Relaxed structures: InGaAlSb3

A uniaxial stress strained InGaAlSb3 along [001]. Positive strain is tensile. Indices refer to the conventional cell of the ordered crystal (Cm). The atoms and the rest of the lattice relaxed, so that the only stress is the imposed one.

InGaAlSb3 (Cm), relaxed in HSE06:
{"group": "Cm", "cell": {"a": 14.723, "b": 4.441, "c": 6.287, "beta": 115.26}, "sites": [["Al", "2a", 0.1649, 0.5, 0.6644], ["Ga", "2a", 0.0018, 0, 0.0018], ["In", "2a", 0.3335, 0, 0.3343], ["Sb", "2a", 0.0067, 0.5, 0.768], ["Sb", "2a", 0.1596, 0, 0.4195], ["Sb", "2a", 0.3336, 0.5, 0.062]]}

InGaAlSb3 (Cm), -3% uniaxial strain along [001], relaxed in HSE06:
{"group": "Cm", "cell": {"a": 14.765, "b": 4.485, "c": 6.098, "beta": 114.37}, "sites": [["Al", "2a", 0.1651, 0.5, 0.6648], ["Ga", "2a", 0.0017, 0, 0.0015], ["In", "2a", "1/3", 0, 0.3343], ["Sb", "2a", 0.0065, 0.5, 0.7677], ["Sb", "2a", 0.1595, 0, 0.4201], ["Sb", "2a", 0.3338, 0.5, 0.0616]]}

InGaAlSb3 (Cm), -3% uniaxial strain along [001], relaxed in PBEsol:
{"group": "Cm", "cell": {"a": 14.713, "b": 4.473, "c": 6.07, "beta": 114.33}, "sites": [["Al", "2a", 0.1651, 0.5, 0.6646], ["Ga", "2a", 0.0016, 0, 0.0011], ["In", "2a", 0.3334, 0, 0.3346], ["Sb", "2a", 0.0064, 0.5, 0.7684], ["Sb", "2a", 0.1593, 0, 0.4195], ["Sb", "2a", 0.3341, 0.5, 0.0618]]}

InGaAlSb3 (Cm), -3% uniaxial strain along [001], relaxed in r2SCAN:
{"group": "Cm", "cell": {"a": 14.775, "b": 4.488, "c": 6.1, "beta": 114.36}, "sites": [["Al", "2a", 0.1651, 0.5, 0.6646], ["Ga", "2a", 0.0017, 0, 0.0015], ["In", "2a", 0.3334, 0, 0.3346], ["Sb", "2a", 0.0067, 0.5, 0.7685], ["Sb", "2a", 0.1592, 0, 0.4197], ["Sb", "2a", 0.3339, 0.5, 0.0611]]}

InGaAlSb3 (Cm), -1.5% uniaxial strain along [001], relaxed in HSE06:
{"group": "Cm", "cell": {"a": 14.742, "b": 4.462, "c": 6.192, "beta": 114.81}, "sites": [["Al", "2a", 0.165, 0.5, 0.6646], ["Ga", "2a", 0.0017, 0, 0.0017], ["In", "2a", 0.3334, 0, 0.3343], ["Sb", "2a", 0.0066, 0.5, 0.7679], ["Sb", "2a", 0.1596, 0, 0.4198], ["Sb", "2a", 0.3337, 0.5, 0.0618]]}

InGaAlSb3 (Cm), -1.5% uniaxial strain along [001], relaxed in PBEsol:
{"group": "Cm", "cell": {"a": 14.689, "b": 4.45, "c": 6.164, "beta": 114.78}, "sites": [["Al", "2a", 0.165, 0.5, 0.6643], ["Ga", "2a", 0.0016, 0, 0.0013], ["In", "2a", 0.3335, 0, 0.3347], ["Sb", "2a", 0.0065, 0.5, 0.7686], ["Sb", "2a", 0.1593, 0, 0.4191], ["Sb", "2a", 0.334, 0.5, 0.062]]}

InGaAlSb3 (Cm), -1.5% uniaxial strain along [001], relaxed in r2SCAN:
{"group": "Cm", "cell": {"a": 14.752, "b": 4.465, "c": 6.194, "beta": 114.8}, "sites": [["Al", "2a", 0.1649, 0.5, 0.6644], ["Ga", "2a", 0.0017, 0, 0.0017], ["In", "2a", 0.3335, 0, 0.3346], ["Sb", "2a", 0.0067, 0.5, 0.7687], ["Sb", "2a", 0.1592, 0, 0.4194], ["Sb", "2a", 0.3339, 0.5, 0.0613]]}

InGaAlSb3 (Cm), +1.5% uniaxial strain along [001], relaxed in HSE06:
{"group": "Cm", "cell": {"a": 14.708, "b": 4.42, "c": 6.381, "beta": 115.69}, "sites": [["Al", "2a", 0.1647, 0.5, 0.6642], ["Ga", "2a", 0.0018, 0, 0.002], ["In", "2a", 0.3336, 0, 0.3342], ["Sb", "2a", 0.0067, 0.5, 0.7681], ["Sb", "2a", 0.1596, 0, 0.4193], ["Sb", "2a", 0.3336, 0.5, 0.0621]]}

InGaAlSb3 (Cm), +1.5% uniaxial strain along [001], relaxed in PBEsol:
{"group": "Cm", "cell": {"a": 14.649, "b": 4.405, "c": 6.351, "beta": 115.67}, "sites": [["Al", "2a", 0.1647, 0.5, 0.6639], ["Ga", "2a", 0.0017, 0, 0.0017], ["In", "2a", 0.3337, 0, 0.3347], ["Sb", "2a", 0.0067, 0.5, 0.7689], ["Sb", "2a", 0.1594, 0, 0.4184], ["Sb", "2a", 0.3338, 0.5, 0.0623]]}

InGaAlSb3 (Cm), +1.5% uniaxial strain along [001], relaxed in r2SCAN:
{"group": "Cm", "cell": {"a": 14.716, "b": 4.422, "c": 6.383, "beta": 115.68}, "sites": [["Al", "2a", 0.1647, 0.5, 0.6641], ["Ga", "2a", 0.0018, 0, 0.0021], ["In", "2a", 0.3337, 0, 0.3345], ["Sb", "2a", 0.0069, 0.5, 0.769], ["Sb", "2a", 0.1593, 0, 0.4188], ["Sb", "2a", 0.3337, 0.5, 0.0615]]}

InGaAlSb3 (Cm), +3% uniaxial strain along [001], relaxed in HSE06:
{"group": "Cm", "cell": {"a": 14.696, "b": 4.401, "c": 6.475, "beta": 116.13}, "sites": [["Al", "2a", 0.1646, 0.5, 0.6641], ["Ga", "2a", 0.0019, 0, 0.0022], ["In", "2a", 0.3337, 0, 0.3341], ["Sb", "2a", 0.0067, 0.5, 0.7682], ["Sb", "2a", 0.1597, 0, 0.4192], ["Sb", "2a", 0.3335, 0.5, 0.0622]]}

InGaAlSb3 (Cm), +3% uniaxial strain along [001], relaxed in PBEsol:
{"group": "Cm", "cell": {"a": 14.634, "b": 4.385, "c": 6.445, "beta": 116.11}, "sites": [["Al", "2a", 0.1645, 0.5, 0.6637], ["Ga", "2a", 0.0017, 0, 0.0019], ["In", "2a", 0.3338, 0, 0.3347], ["Sb", "2a", 0.0067, 0.5, 0.7691], ["Sb", "2a", 0.1594, 0, 0.4182], ["Sb", "2a", 0.3337, 0.5, 0.0624]]}

InGaAlSb3 (Cm), +3% uniaxial strain along [001], relaxed in r2SCAN:
{"group": "Cm", "cell": {"a": 14.704, "b": 4.402, "c": 6.477, "beta": 116.11}, "sites": [["Al", "2a", 0.1645, 0.5, 0.6639], ["Ga", "2a", 0.0018, 0, 0.0023], ["In", "2a", 0.3338, 0, 0.3345], ["Sb", "2a", 0.0069, 0.5, 0.7691], ["Sb", "2a", 0.1593, 0, 0.4187], ["Sb", "2a", 0.3336, 0.5, 0.0616]]}

InGaAlSb3 (Cm), +3% uniaxial strain along [001], other dimensions held, relaxed in HSE06:
{"group": "Cm", "cell": {"a": 14.805, "b": 4.441, "c": 6.475, "beta": 115.91}, "sites": [["Al", "2a", 0.1647, 0.5, 0.6643], ["Ga", "2a", 0.0019, 0, 0.0023], ["In", "2a", 0.3336, 0, 0.3339], ["Sb", "2a", 0.0066, 0.5, 0.7679], ["Sb", "2a", 0.1597, 0, 0.4193], ["Sb", "2a", 0.3335, 0.5, 0.0623]]}

InGaAlSb3 (Cm), +3% uniaxial strain along [001], other dimensions held, relaxed in PBEsol:
{"group": "Cm", "cell": {"a": 14.748, "b": 4.427, "c": 6.445, "beta": 115.88}, "sites": [["Al", "2a", 0.1646, 0.5, 0.664], ["Ga", "2a", 0.0018, 0, 0.0021], ["In", "2a", 0.3337, 0, 0.3343], ["Sb", "2a", 0.0066, 0.5, 0.7687], ["Sb", "2a", 0.1595, 0, 0.4185], ["Sb", "2a", 0.3338, 0.5, 0.0625]]}

InGaAlSb3 (Cm), +3% uniaxial strain along [001], other dimensions held, relaxed in r2SCAN:
{"group": "Cm", "cell": {"a": 14.814, "b": 4.443, "c": 6.477, "beta": 115.9}, "sites": [["Al", "2a", 0.1646, 0.5, 0.6641], ["Ga", "2a", 0.0018, 0, 0.0024], ["In", "2a", 0.3337, 0, 0.3341], ["Sb", "2a", 0.0068, 0.5, 0.7688], ["Sb", "2a", 0.1594, 0, 0.4189], ["Sb", "2a", 0.3337, 0.5, 0.0617]]}
